Relaxed structures: Sn6GeSi5

In Sn6GeSi5, one Sn atom in 12 (site 3 of 6) was replaced by Al or Sb. All runs used one cell of 24 atoms, in which the atoms and the lattice relaxed.

Sn6GeSi5 (Pm), relaxed in LDA (CP2K):
{"group": "Pm", "cell": {"a": 7.258, "b": 4.185, "c": 10.264, "beta": 90.14}, "sites": [["Ge", "1b", 0.8331, 0.5, 0.8481], ["Si", "1a", 0.3208, 0, 0.0746], ["Si", "1a", 0.3331, 0, 0.8483], ["Si", "1b", 0.1703, 0.5, 0.1435], ["Si", "1b", 0.4937, 0.5, 0.5074], ["Si", "1b", 0.8489, 0.5, 0.0801], ["Sn", "1a", 0.0037, 0, 0.4996], ["Sn", "1a", 0.0049, 0, 0.7649], ["Sn", "1a", 0.6506, 0, 0.4226], ["Sn", "1a", 0.6653, 0, 0.1551], ["Sn", "1b", 0.1815, 0.5, 0.3956], ["Sn", "1b", 0.4938, 0.5, 0.7602]]}

Al substituting for Sn (site 3 of 6) in Sn6GeSi5 (Pm), 1 in 12, relaxed in r2SCAN (our DFT code):
24
Lattice="0 8.392 0 7.3551 4.196 0.0282 -0.0396 -4.196 -10.4681" pbc="T T T"
Si 4.954 0 -9.688
Si 4.957 4.196 -9.671
Si 1.058 -2.101 -9.638
Si 1.058 2.101 -9.638
Si 6.064 2.095 -8.941
Si 6.064 6.297 -8.941
Sn 2.421 0 -8.829
Sn 2.425 4.196 -8.82
Sn 6.025 1.972 -6.316
Sn 6.025 6.42 -6.316
Sn 2.552 0 -6.018
Sn 2.48 4.196 -6.009
Al 0 4.196 -5.197
Sn 7.269 4.196 -5.206
Si 3.726 2.114 -5.135
Si 3.726 6.278 -5.135
Sn 3.713 2.088 -2.498
Sn 3.713 6.304 -2.498
Sn 7.298 8.392 -2.538
Sn 7.317 4.196 -2.427
Ge 1.217 2.127 -1.574
Si 4.899 4.196 -1.562
Ge 1.217 6.265 -1.574
Si 4.925 8.392 -1.547

Al substituting for Sn (site 3 of 6) in Sn6GeSi5 (Pm), 1 in 12, relaxed in PBEsol (our DFT code):
24
Lattice="0 8.3598 0 7.327 4.1799 0.0289 -0.0406 -4.1799 -10.4391" pbc="T T T"
Si 4.933 0 -9.659
Si 1.053 -2.093 -9.606
Si 1.053 2.093 -9.606
Si 4.935 4.18 -9.638
Si 6.037 2.086 -8.923
Si 6.037 6.273 -8.923
Sn 2.413 0 -8.798
Sn 2.416 4.18 -8.792
Sn 6.002 1.953 -6.31
Sn 6.002 6.406 -6.31
Sn 2.537 0 -5.995
Sn 2.475 4.18 -5.992
Al 0.004 4.18 -5.176
Sn 7.225 4.18 -5.196
Si 3.716 2.106 -5.119
Si 3.716 6.254 -5.119
Sn 3.7 2.08 -2.494
Sn 3.7 6.28 -2.494
Sn 7.266 8.36 -2.527
Sn 7.289 4.18 -2.424
Ge 1.215 2.12 -1.569
Si 4.879 4.18 -1.558
Ge 1.215 6.24 -1.569
Si 4.903 8.36 -1.538

Al substituting for Sn (site 3 of 6) in Sn6GeSi5 (Pm), 1 in 12, relaxed in LDA (CP2K):
24
Lattice="0 8.2638 0 7.2312 4.1319 0.0233 -0.0328 -4.1319 -10.2872" pbc="T T T"
Si 1.058 -2.07 -9.466
Si 4.874 0 -9.517
Si 1.058 2.07 -9.466
Si 4.875 4.132 -9.501
Si 5.969 2.064 -8.779
Si 5.969 6.199 -8.779
Sn 2.389 0 -8.67
Sn 2.393 4.132 -8.661
Sn 5.934 1.95 -6.197
Sn 5.934 6.314 -6.197
Sn 2.502 0 -5.921
Sn 2.432 4.132 -5.913
Si 3.66 2.083 -5.056
Al -0.003 4.132 -5.104
Sn 7.154 4.132 -5.124
Si 3.66 6.181 -5.056
Sn 3.648 2.056 -2.464
Sn 3.648 6.207 -2.464
Sn 7.18 8.264 -2.497
Sn 7.197 4.132 -2.401
Ge 1.196 2.092 -1.555
Si 4.816 4.132 -1.551
Ge 1.196 6.172 -1.555
Si 4.84 8.264 -1.536

Sb substituting for Sn (site 3 of 6) in Sn6GeSi5 (Pm), 1 in 12, relaxed in r2SCAN (our DFT code):
24
Lattice="0 8.5456 0 7.3801 4.2728 0.0086 -0.0121 -4.2728 -10.4432" pbc="T T T"
Si 5.026 0 -9.651
Si 1.076 -2.129 -9.605
Si 1.076 2.129 -9.605
Si 5.038 4.273 -9.641
Si 6.1 2.127 -8.995
Si 6.1 6.419 -8.995
Sn 2.462 0 -8.863
Sn 2.451 4.273 -8.879
Sn 5.989 2.194 -6.358
Sn 5.989 6.352 -6.358
Sn 2.6 0 -6.054
Sn 2.633 4.273 -6.058
Sn -0.004 0 -5.207
Sb 7.327 8.546 -5.217
Si 3.721 2.12 -5.105
Si 3.721 6.426 -5.105
Sn 3.746 2.138 -2.467
Sn 3.746 6.407 -2.467
Sn 7.327 4.273 -2.42
Sn 7.352 8.546 -2.363
Ge 1.238 2.117 -1.571
Ge 1.238 6.429 -1.571
Si 4.917 4.273 -1.548
Si 4.914 8.546 -1.548

Sb substituting for Sn (site 3 of 6) in Sn6GeSi5 (Pm), 1 in 12, relaxed in PBEsol (our DFT code):
24
Lattice="0 8.5141 0 7.3534 4.2571 0.0085 -0.012 -4.2571 -10.4048" pbc="T T T"
Si 1.072 -2.121 -9.565
Si 5.009 0 -9.609
Si 1.072 2.121 -9.565
Si 5.02 4.257 -9.599
Si 6.076 2.119 -8.967
Si 6.076 6.395 -8.967
Sn 2.456 0 -8.833
Sn 2.445 4.257 -8.849
Sn 5.964 2.192 -6.343
Sn 5.964 6.322 -6.343
Sn 2.599 0 -6.034
Sn 2.621 4.257 -6.036
Sn 0.002 0 -5.187
Sb 7.292 8.514 -5.202
Si 3.708 2.113 -5.082
Si 3.708 6.401 -5.082
Sn 3.735 2.131 -2.457
Sn 3.735 6.384 -2.457
Sn 7.298 4.257 -2.409
Sn 7.323 8.514 -2.358
Ge 1.236 2.109 -1.565
Ge 1.236 6.405 -1.565
Si 4.897 4.257 -1.539
Si 4.894 8.514 -1.54

Sb substituting for Sn (site 3 of 6) in Sn6GeSi5 (Pm), 1 in 12, relaxed in LDA (CP2K):
24
Lattice="0 8.3971 0 7.2604 4.1985 0.0044 -0.0062 -4.1985 -10.2532" pbc="T T T"
Si 4.942 0 -9.47
Si 4.952 4.199 -9.463
Si 1.078 -2.091 -9.423
Si 1.078 2.091 -9.423
Si 6.011 2.092 -8.822
Si 6.011 6.306 -8.822
Sn 2.431 0 -8.694
Sn 2.421 4.199 -8.713
Sn 5.9 2.163 -6.231
Sn 5.9 6.234 -6.231
Sn 2.545 0 -5.95
Sn 2.594 4.199 -5.96
Sn 0 0 -5.112
Sb 7.217 8.397 -5.129
Si 3.659 2.081 -5.02
Si 3.659 6.317 -5.02
Sn 3.68 2.102 -2.43
Sn 7.21 4.199 -2.388
Sn 3.68 6.295 -2.43
Sn 7.233 8.397 -2.325
Ge 1.218 2.079 -1.551
Ge 1.218 6.318 -1.551
Si 4.837 4.199 -1.536
Si 4.831 8.397 -1.538
